Ca3SeSi3 (Cmmm)

Ca3SeSi3 was built from Ca3SeC3 (Cmmm) by replacing C by Si.

Method
r2SCAN: meta-GGA DFT (our DFT code), gave the structure
HSE06: hybrid DFT (our DFT code), relaxed for itself
PBEsol: plane-wave DFT (our DFT code), relaxed for itself
SevenNet-l3i5: machine-learned potential, relaxed for itself

Computing times, on virtual CPUs of a shared AMD EPYC server
Method | k-points | One run
r2SCAN (our DFT code) | 8×8×8 | 87 s on 1 CPU
r2SCAN (VASP) | 8×8×8 | not given
PBEsol (our DFT code) | 8×8×8 | 63 s on 1 CPU
TPSS (VASP) | 8×8×8 | not given
TM (VASP) | 8×8×8 | not given
HSE06 (our DFT code) | 8×8×8 | 54 s on 12 CPUs
HISS (our DFT code) | 8×8×8 | 56 s on 12 CPUs
SevenNet-l3i5 | n/a | under 1 s on 1 CPU
One run is the wall time to compute the 7-atom cell from scratch, at fixed geometry with those k-points, plus any analysis of its bands, orbitals and charges, which differs between methods.

A machine-learned potential finds that this structure, once disturbed, distorts and gains at least 80 meV per atom.

Properties
Property | Method and value
Formation energy (eV/atom) | r2SCAN gives −0.535, HSE06 gives −0.448, PBEsol gives −0.429, SevenNet-l3i5 gives −0.392
Volume per atom (Å³) | r2SCAN gives 31.59, HSE06 gives 31.86, PBEsol gives 30.32, SevenNet-l3i5 gives 30.98

It has no band gap in r2SCAN. It has none in HSE06 either.

Stability
At 0 K, r2SCAN finds it unstable, with imaginary vibration at the zone centre (down to 57i cm⁻¹).

Structure
data_Ca3SeSi3
_symmetry_space_group_name_H-M 'Cmmm'
_symmetry_Int_Tables_number 65
_cell_length_a 5.897
_cell_length_b 13.627
_cell_length_c 5.503
_cell_angle_alpha 90
_cell_angle_beta 90
_cell_angle_gamma 90
loop_
_atom_site_label
_atom_site_fract_x
_atom_site_fract_y
_atom_site_fract_z
Si1 0 0 0.5
Si2 0 0.1586 0.5
Ca1 0 0 0
Ca2 0 0.3729 0.5
Se1 0 0.5 0